MgCuIn4S8 (F-43m)

MgCuIn4S8 was built from CuIn2S4 (Fd-3m) by replacing 50% of the Cu by Mg in an ordered pattern.

Method
We optimised the atoms and lattice with plane-wave PBEsol in VASP, keeping the symmetry. For comparison we relaxed it with the machine-learned potential PET-MAD-S 1.6.

Computing times, on virtual CPUs of a shared server
Method | k-points | One run
PBEsol (VASP) | 5×5×5 | 5.4 min on 2 CPUs
PET-MAD-S 1.6 | n/a | under 1 s on 1 CPU
One run is the wall time to compute the 14-atom cell from scratch, at fixed geometry with those k-points, plus any analysis of its bands, orbitals and charges, which differs between methods.

The density of states is a broadened average over interpolated bands, and can be 20% or more from the value at the Fermi level itself. The orbitals' densities at the program's own Fermi level add up to more than the PBEsol density of states. Two such values in three are over 10% too low, and some by half. The formation energy's elemental references include the S8 molecule.

Structure
The crystal is cubic, F-43m (No. 216), with a = 10.608 Å. Its sites are S 16e (0.1320, 0.1320, 0.6320), 16e (0.1238, 0.1238, 0.1238); Mg 4b (0, 0, 1/2); Cu 4c (1/4, 1/4, 1/4); In 16e (0.1238, 0.1238, 0.8762).

Properties
Method | Formation energy (eV/atom) | Volume per atom (Å³) | Bulk modulus (GPa) | Density of states within 0.4 eV of E_F (states/eV per atom)
PBEsol | −0.638 | 21.31 | n/a | 0.31
PET-MAD-S 1.6 | −0.835 | 21.74 | 72 | n/a

It has no band gap in PBEsol, and the states at the Fermi level are mainly S p and Cu d.

Stability
At 0 K, PET-MAD-S 1.6 finds no imaginary vibration at the zone centre. Its PBEsol energy of mixing from CuIn2S4 and MgIn2S4 in the I41/amd structure is +11 meV/atom.